Relaxed structures: AgInTe2

Films of AgInTe2 with (11-20) faces were cut to different thicknesses. Each has the bulk's composition, and bare surfaces. Indices refer to the conventional cell of the ordered crystal (P3m1). The in-plane lattice was held at the bulk's, and all atoms relaxed.

The (11-20) surface of AgInTe2 (P3m1), 4.6 Å film, relaxed in PBEsol (GPAW):
8
Lattice="7.3672 0 0 0 7.8744 0 0 0 15.2793" pbc="T T F"
Te 6.461 3.871 6.04
Te 2.523 1.301 6.609
In 4.029 3.554 7.118
Ag 7.276 1.774 7.492
Ag 7.276 5.711 7.787
In 4.029 7.491 8.162
Te 2.523 5.238 8.67
Te 6.461 7.808 9.239

The (11-20) surface of AgInTe2 (P3m1), 6.8 Å film, relaxed in PBEsol (GPAW):
12
Lattice="7.3672 0 0 0 7.8744 0 0 0 17.5586" pbc="T T F"
Te 6.504 4.253 6.151
Te 2.547 1.235 6.539
In 4.107 3.44 6.977
Ag 7.317 1.968 7.31
Ag 7.076 4.775 8.779
Te 2.611 5.128 8.779
Te 6.49 7.716 8.779
In 3.739 7.836 8.779
Ag 7.317 1.968 10.249
In 4.107 3.44 10.582
Te 2.547 1.235 11.02
Te 6.504 4.253 11.408

The (11-20) surface of AgInTe2 (P3m1), 9.1 Å film, relaxed in PBEsol (GPAW):
16
Lattice="7.3672 0 0 0 7.8744 0 0 0 19.8378" pbc="T T F"
Te 6.54 4.22 5.941
Te 2.497 1.336 6.775
In 4.285 3.41 7.1
Ag 7.211 2.114 7.488
Ag 7.106 4.966 8.519
Te 2.643 5.132 8.698
In 3.768 7.782 8.814
Te 6.529 7.786 8.885
In 3.768 3.845 11.024
Te 6.529 3.849 10.953
Te 2.643 1.194 11.14
Ag 7.106 1.029 11.319
Ag 7.211 6.051 12.35
In 4.285 7.348 12.738
Te 2.497 5.274 13.063
Te 6.54 0.283 13.897
